Computed properties of SnPb3STe3 (Pmm2)

SnPb3STe3 was built from SnGe3STe3 (Pm; itself made from GeTe by substitution) by replacing Ge by Pb.

The geometry is from PBEsol (our DFT code, 420 eV cutoff) under symmetry constraints. Values from the hybrid HSE06 (our DFT code) and the machine-learned potential MACE-MPA-0 follow a separate relaxation.

Computing times, on virtual CPUs of a shared AMD EPYC server
Method | k-points | One run
PBEsol (our DFT code) | 8×4×6 | 79 s on 1 CPU
r2SCAN (our DFT code) | 8×4×6 | 89 s on 1 CPU
HSE06 (our DFT code) | 8×4×6 | 86 s on 8 CPUs
B3LYP (our DFT code) | 4×2×3 | 95 s on 1 CPU
B3LYP (VASP) | 5×3×3 | not given
HSE06 (VASP) | 5×3×3 | not given
MACE-MPA-0 | n/a | under 1 s on 1 CPU
One run is the wall time to compute the 8-atom cell from scratch, at fixed geometry with those k-points, plus any analysis of its bands, orbitals and charges, which differs between methods. Semilocal runs correct the energies, forces and stresses of B3LYP (our DFT code) for a coarse k-mesh, and a single run's time leaves them out.

Spin-orbit coupling is left out of the properties listed below, though the crystal holds Pb and Te. The formation energy's elemental references include the S8 molecule.

data_SnPb3STe3
_symmetry_space_group_name_H-M 'Pmm2'
_symmetry_Int_Tables_number 25
_cell_length_a 4.431
_cell_length_b 8.871
_cell_length_c 6.403
_cell_angle_alpha 90
_cell_angle_beta 90
_cell_angle_gamma 90
loop_
_atom_site_label
_atom_site_fract_x
_atom_site_fract_y
_atom_site_fract_z
S1 0 0 0.0503
Pb1 0.5 0.2309 0.0114
Pb2 0 0.5 0.5014
Sn1 0 0 0.4615
Te1 0.5 0.2439 0.5177
Te2 0 0.5 0.0126

Sn has 1 S at 2.63 and 4 Te at 3.12 Å.

The polar vibrations of monochalcogenides of Ge, Sn or Pb are sensitive to the pseudopotential, the basis and, with a narrow gap or none, the k-mesh. Under one functional, two programs can differ on them by tens of cm⁻¹, and even on whether the cell is stable, so a difference between methods needn't come from the functional. At 0 K, PBEsol finds no imaginary vibration at the zone centre, though local-orbital optB88-vdW in the program CP2K finds a vibration that is very soft or unstable.

Property | Method and value
Band gap (eV) | PBEsol gives 0.14, HSE06 gives 0.46
Formation energy (eV/atom) | PBEsol gives −0.374, HSE06 gives −0.426, MACE-MPA-0 gives −0.414
Volume per atom (Å³) | PBEsol gives 31.46, HSE06 gives 33.00, MACE-MPA-0 gives 33.54
Harmonic-mean electron mass (m_e) | HSE06 gives 0.246

The PBEsol gap is so narrow that the bands may be crossed or inverted.